Crystal record: NbW2HfN4 (Pmm2)

This crystal was derived from NbW2MoN4 (Pmm2; itself made from WN by substitution) by replacing Mo by Hf.

How was it computed?
The geometry is from PBE (Quantum ESPRESSO, 50 Ry cutoff) under symmetry constraints. Values from the machine-learned potential PET-OMat-S follow a separate relaxation.

Computing times, on virtual CPUs of a shared server
Method | k-points | One run
PBE (Quantum ESPRESSO) | 14×7×8 | 2.5 min on 8 CPUs
r2SCAN (VASP) | 14×7×8 | not given
PET-OMat-S | n/a | under 1 s on 1 CPU
One run is the wall time to compute the 8-atom cell from scratch, at fixed geometry with those k-points, plus any analysis of its bands, orbitals and charges, which differs between methods.

The density of states is a broadened average over interpolated bands, and can be 20% or more from the value at the Fermi level itself.

Where are the atoms?
data_NbW2HfN4
_symmetry_space_group_name_H-M 'Pmm2'
_symmetry_Int_Tables_number 25
_cell_length_a 2.938
_cell_length_b 5.807
_cell_length_c 5.082
_cell_angle_alpha 90
_cell_angle_beta 90
_cell_angle_gamma 90
loop_
_atom_site_label
_atom_site_fract_x
_atom_site_fract_y
_atom_site_fract_z
N1 0.5 0.2379 0.1656
N2 0 0.2354 0.6679
Nb1 0 0.5 0.0014
Hf1 0.5 0.5 0.4996
W1 0 0 0.0011
W2 0.5 0 0.4976

What does the calculation predict?
Property | Method and value
Formation energy (eV/atom) | PBE gives −0.774, PET-OMat-S gives −0.829
Volume per atom (Å³) | PBE gives 10.84, PET-OMat-S gives 10.90
Bulk modulus (GPa) | PET-OMat-S gives 318
Density of states at E_F (states/eV per atom) | PBE gives 0.30

It has no band gap in PBE, and the states at the Fermi level are mainly W d and Nb d.

What is known of its stability?
At 0 K, PET-OMat-S finds no imaginary vibration in a supercell of 32 atoms.